Relaxed structures: W3ReS8

In W3ReS8 at 1.5 GPa, every S atom was replaced by Se or Te. Each began in the structure of W3ReS8, and the atoms and the lattice relaxed at 1.5 GPa within its symmetry.

W3ReS8 (P-6m2), at 1.5 GPa, relaxed in rVV10:
{"group": "P-6m2", "cell": {"a": 3.206, "c": 24.318}, "sites": [["Re", "1b", 0, 0, 0.5], ["S", "2g", 0, 0, 0.1862], ["S", "2g", 0, 0, 0.3166], ["S", "2h", "1/3", "2/3", 0.0651], ["S", "2h", "1/3", "2/3", 0.4361], ["W", "1a", 0, 0, 0], ["W", "2h", "1/3", "2/3", 0.2514]]}

W3ReSe8 (P-6m2), at 1.5 GPa, spin-polarized, relaxed in rVV10:
{"group": "P-6m2", "cell": {"a": 3.34, "c": 25.724}, "sites": [["Re", "1b", 0, 0, 0.5], ["Se", "2g", 0, 0, 0.1851], ["Se", "2g", 0, 0, 0.3171], ["Se", "2h", "1/3", "2/3", 0.066], ["Se", "2h", "1/3", "2/3", 0.4351], ["W", "1a", 0, 0, 0], ["W", "2h", "1/3", "2/3", 0.2511]]}

W3ReTe8 (P-6m2), at 1.5 GPa, relaxed in rVV10:
{"group": "P-6m2", "cell": {"a": 3.594, "c": 27.642}, "sites": [["Re", "1b", 0, 0, 0.5], ["Te", "2g", 0, 0, 0.1858], ["Te", "2g", 0, 0, 0.3179], ["Te", "2h", "1/3", "2/3", 0.066], ["Te", "2h", "1/3", "2/3", 0.4365], ["W", "1a", 0, 0, 0], ["W", "2h", "1/3", "2/3", 0.2518]]}
